Ca3Zn5S7Se (P3m1)

Ca3Zn5S7Se was built from Mg3Zn5S7Se (P3m1; itself made from ZnS by substitution) by replacing Mg by Ca.

Method
Our DFT code relaxed the cell in r2SCAN, with our DFT code's soft PAW datasets, plane waves to 500 eV, Gaussian smearing of 0.02 eV. That geometry also served for the hybrid HSE06 (our DFT code).

Computing times, on virtual CPUs of a shared Intel Xeon server
Method | k-points | One run
r2SCAN (our DFT code) | 7×7×1 | 2.1 min on 1 CPU
HSE06 (our DFT code) | 4×4×1 | 81 s on 2 CPUs
DD-r2SCANH (VASP) | 4×4×1 | not given
One run is the wall time to compute the 16-atom cell from scratch, at fixed geometry with those k-points, plus any analysis of its bands, orbitals and charges, which differs between methods. One run of DD-r2SCANH (VASP) leaves out the run for its permittivity.

A machine-learned potential finds that this structure, once disturbed, distorts and gains at least 58 meV per atom. The formation energy's elemental references include the S8 molecule.

Structure
The crystal is trigonal, P3m1 (No. 156), with a = 4.017 Å, c = 27.224 Å. Its sites are Ca 1c (2/3, 1/3, 0.1214), 1b (1/3, 2/3, 0.2660), 1b (1/3, 2/3, 0.7443); S 1a (0, 0, 0.4792), 1c (2/3, 1/3, 0.2211), 1b (1/3, 2/3, 0.3668), 1b (1/3, 2/3, 0.0771), 1c (2/3, 1/3, 0.7004), 1b (1/3, 2/3, 0.8452), 1b (1/3, 2/3, 0.5898); Zn 1a (0, 0, 0.3938), 1b (1/3, 2/3, 0.9919), 1a (0, 0, 0.8720), 1c (2/3, 1/3, 0.6152), 1b (1/3, 2/3, 0.5043); Se 1a (0, 0, 0.9617).

Properties
Property | Method and value
Band gap (eV) | r2SCAN gives 1.92, HSE06 gives 2.45
Formation energy (eV/atom) | r2SCAN gives −1.325
Volume per atom (Å³) | r2SCAN gives 23.78
Harmonic-mean electron mass (m_e) | r2SCAN gives 0.241

In r2SCAN the gap is direct; the valence edge is mainly Se p; the conduction edge is mainly Zn s and S s. HLE16 in the program VASP disagrees on the harmonic-mean electron mass, giving 0.396 m_e. The hybrid DD-r2SCANH in the program VASP disagrees on the band gap, giving 3.19 eV.

Stability
At 0 K, PBEsol in our DFT code finds it unstable, with imaginary vibration at the zone centre (down to 34i cm⁻¹).